Relaxed structures: Co3Ag2Cu2

In Co3Ag2Cu2, every Co atom was replaced by Ni or Pt. Each began in the structure of Co3Ag2Cu2, and the atoms and the lattice relaxed within its symmetry.

Co3Ag2Cu2 (C2/m), spin-polarized, relaxed in HSE06 (doubtful):
{"group": "C2/m", "cell": {"a": 8.94, "b": 2.75, "c": 7.959, "beta": 95.42}, "sites": [["Ag", "4i", 0.1407, 0.5, 0.0842], ["Co", "2d", 0, 0.5, 0.5], ["Co", "4i", 0.2232, 0, 0.3797], ["Cu", "4i", 0.0739, 0, 0.7672]]}

Pt3Ag2Cu2 (C2/m), relaxed in HSE12s:
{"group": "C2/m", "cell": {"a": 9.07, "b": 2.781, "c": 8.362, "beta": 95.27}, "sites": [["Ag", "4i", 0.1395, 0.5, 0.0742], ["Cu", "4i", 0.0725, 0, 0.7729], ["Pt", "2d", 0, 0.5, 0.5], ["Pt", "4i", 0.2173, 0, 0.3585]]}

Pt3Ag2Cu2 (C2/m), relaxed in HSE06:
{"group": "C2/m", "cell": {"a": 9.076, "b": 2.783, "c": 8.325, "beta": 94.93}, "sites": [["Ag", "4i", 0.139, 0.5, 0.0729], ["Cu", "4i", 0.0727, 0, 0.7733], ["Pt", "2d", 0, 0.5, 0.5], ["Pt", "4i", 0.2165, 0, 0.3574]]}

Pt3Ag2Cu2 (C2/m), held on the lattice of Co3Ag2Cu2, relaxed in PBEsol:
{"group": "C2/m", "cell": {"a": 8.534, "b": 2.629, "c": 7.862, "beta": 93.92}, "sites": [["Ag", "4i", 0.1385, 0.5, 0.0659], ["Cu", "4i", 0.0694, 0, 0.7824], ["Pt", "2d", 0, 0.5, 0.5], ["Pt", "4i", 0.2177, 0, 0.3501]]}

Pt3Ag2Cu2 (C2/m), held on the lattice of Co3Ag2Cu2, relaxed in HSE12s (doubtful: it relaxed to a cell whose proportions differ from the given one's by over 8%):
{"group": "C2/m", "cell": {"a": 9.206, "b": 2.825, "c": 7.792, "beta": 92.13}, "sites": [["Ag", "4i", 0.1371, 0.5, 0.066], ["Cu", "4i", 0.0693, 0, 0.775], ["Pt", "2d", 0, 0.5, 0.5], ["Pt", "4i", 0.2199, 0, 0.354]]}

Pt3Ag2Cu2 (C2/m), held on the lattice of Co3Ag2Cu2, relaxed in HSE06:
{"group": "C2/m", "cell": {"a": 8.94, "b": 2.75, "c": 7.958, "beta": 95.4}, "sites": [["Ag", "4i", 0.1389, 0.5, 0.067], ["Cu", "4i", 0.071, 0, 0.778], ["Pt", "2d", 0, 0.5, 0.5], ["Pt", "4i", 0.2175, 0, 0.354]]}
